Computed properties of Mg3SbAs (Cmme)

Mg3SbAs was built from Zn3P2 (Pn-3m) by replacing P by As, then replacing Zn by Mg, then replacing 50% of the As by Sb in an ordered pattern.

How was it computed?
Structure relaxed by r2SCAN in our DFT code. Also run on that structure: the hybrid HSE06 (VASP). Relaxed separately: PBEsol (VASP) and the machine-learned potential PET-OMat-S.

Computing times, on virtual CPUs of a shared Intel Xeon (Granite Rapids) server
Method | k-points | One run
r2SCAN (our DFT code) | 5×5×5 | 2.4 min on 1 CPU
r2SCAN (VASP) | 5×5×5 | not given
PBEsol (VASP) | 5×5×5 | not given
SCAN (VASP) | 5×5×5 | not given
HSE06 (VASP) | 3×3×3 | not given
PET-OMat-S | n/a | under 1 s on 1 CPU
One run is the wall time to compute the 10-atom cell from scratch, at fixed geometry with those k-points, plus any analysis of its bands, orbitals and charges, which differs between methods.

A machine-learned potential finds that this structure, once disturbed, distorts and gains at least 60 meV per atom.

Where are the atoms?
data_Mg3SbAs
_symmetry_space_group_name_H-M 'Cmme'
_symmetry_Int_Tables_number 67
_cell_length_a 8.76
_cell_length_b 9.302
_cell_length_c 6.378
_cell_angle_alpha 90
_cell_angle_beta 90
_cell_angle_gamma 90
loop_
_atom_site_label
_atom_site_fract_x
_atom_site_fract_y
_atom_site_fract_z
Sb1 0.25 0.25 0
As1 0 0 0.5
Mg1 0 0.25 0.2952
Mg2 0.25 0 0.2532

What does the calculation predict?
Property | r2SCAN | HSE06 | PBEsol | PET-OMat-S
Band gap (eV) | 0.07 | 0.26 | 0.00 | n/a
Formation energy (eV/atom) | −0.497 | n/a | −0.337 | −0.348
Volume per atom (Å³) | 25.99 | n/a | 25.90 | 26.61
Bulk modulus (GPa) | n/a | n/a | 45 | 43
Shear modulus (GPa) | n/a | n/a | 24 | 23
Debye temperature from elasticity (K) | n/a | n/a | 297 | 290

What is known of its stability?
At 0 K, PBEsol finds it unstable, with imaginary vibration at the zone centre (down to 48i cm⁻¹).